Relaxed structures from a DFT study of Se on O's site in La2O3 (P-3m1)

They can include metastable forms and reference structures, such as a clean host or a free molecule. Learned potentials proposed many of the starting structures, and made any amorphous part.

A periodic cell (La24O35Se, charge +6), relaxed in DD-RSH-CAM:
60
Lattice="7.8705 0 -6.1266 -3.9353 6.8161 -6.1266 3.9353 6.8161 6.1266" pbc="T T T"
O 5.915 5.584 -8.56
O 2.072 5.606 -8.429
O 4.006 9.093 -8.422
La 2.12 7.877 -7.751
La 3.988 4.593 -7.467
La 5.827 7.794 -7.535
O 2.096 3.434 -6.255
O 3.989 6.772 -6.224
O 5.937 9.849 -6.171
O 5.94 3.522 -6.07
O 0.1 6.635 -6.08
O 7.797 6.868 -6.077
O 2.01 10.299 -6.007
O -2.668 7.539 -5.171
O 7.78 12.143 -5.132
La -1.554 5.35 -4.748
La 7.863 8.915 -4.683
La 0.201 9.152 -4.748
La 3.918 2.308 -4.577
La 7.712 2.624 -4.609
La 2.065 5.713 -4.561
La 5.433 12.596 -4.638
La 5.962 5.743 -4.511
La 3.964 9.133 -4.538
O 5.94 1.138 -4.085
O 2.05 7.984 -3.993
O 0.245 4.314 -3.922
O 3.989 4.587 -3.948
O 5.894 7.948 -3.898
O 8.04 4.725 -3.799
O 3.697 11.433 -3.723
O -0.191 8.788 -2.474
O 7.881 9.294 -2.351
O 4.16 2.338 -2.153
O 1.994 5.731 -2.113
O 5.98 5.704 -2.105
O 3.96 9.074 -2.114
O -0.005 2.181 -1.97
La 0.026 4.537 -1.562
La 4.015 4.626 -1.579
La 1.96 7.976 -1.596
La 9.683 8.091 -1.573
La 2.204 1.466 -1.458
La 7.875 4.526 -1.466
La 5.952 8.017 -1.522
La -0.231 10.899 -1.5
La 4.194 11.255 -1.415
O 9.968 5.757 -1.202
O 1.08 12.934 -1.117
O 2.043 3.483 -0.016
O 1.871 10.118 0.037
O 3.977 6.797 0.117
Se 0.054 13.531 0.065
O 7.668 6.921 0.151
La 2.055 5.659 1.3
La 5.794 5.708 1.385
La 3.971 8.863 1.657
O 3.915 4.53 2.28
O 1.963 7.803 2.256
O 5.963 7.899 2.362

A periodic cell (La24O35Se, charge +5, atomic moments summing to 0.8 μB), relaxed in r2SCAN:
60
Lattice="7.8705 0 -6.1266 -3.9353 6.8161 -6.1266 3.9353 6.8161 6.1266" pbc="T T T"
O 5.909 5.65 -8.366
O 3.8 9.1 -8.387
O 1.888 5.724 -8.324
La 3.884 4.651 -7.697
La 5.736 7.884 -7.704
La 1.994 7.915 -7.404
O 5.986 3.555 -6.222
O 3.949 6.805 -6.234
O 0.07 6.894 -6.159
O 5.767 10.179 -6.225
Se 7.776 0.036 -6.082
O 6.197 0.943 -4.954
La 3.952 2.228 -4.754
La 5.965 5.707 -4.668
La 7.961 2.591 -4.558
La -1.815 5.575 -4.583
La 2.038 5.638 -4.629
La -0.036 9.043 -4.609
La 7.87 9.007 -4.648
La 3.913 9.101 -4.554
La 5.598 12.3 -4.536
O 7.796 11.409 -4.17
O 3.983 4.468 -4.1
O -2.1 7.911 -4.135
O 1.993 7.949 -4.052
O 0.077 4.459 -4.009
O 5.89 7.961 -4.029
O 8.114 4.746 -3.76
O 3.615 11.401 -3.676
O 4.207 2.2 -2.413
O 5.886 5.67 -2.279
O -0.078 8.807 -2.25
O 2.053 5.643 -2.231
O 3.955 9.072 -2.167
O 7.785 9.218 -2.245
O 0.068 2.279 -2.141
La 4.023 4.498 -1.675
La 2.197 1.392 -1.56
La 0.042 4.604 -1.556
La 2.008 7.891 -1.581
La 5.895 7.931 -1.568
La 9.745 8.361 -1.539
La 7.768 4.551 -1.432
La -0.042 10.903 -1.425
La 3.972 11.26 -1.339
O 10.438 6.095 -0.889
O 1.281 12.88 -0.918
O 5.911 3.515 -0.057
O 1.931 10.065 -0.138
O 5.864 10.192 -0.051
O 2.077 3.434 -0.049
O 0.092 6.72 0.03
O 7.573 6.658 -0.009
O 3.96 6.79 0.033
La 2.055 5.745 1.282
La 5.772 5.673 1.367
La 3.993 8.988 1.539
O 5.973 7.894 2.243
O 1.97 7.905 2.253
O 3.865 4.545 2.4
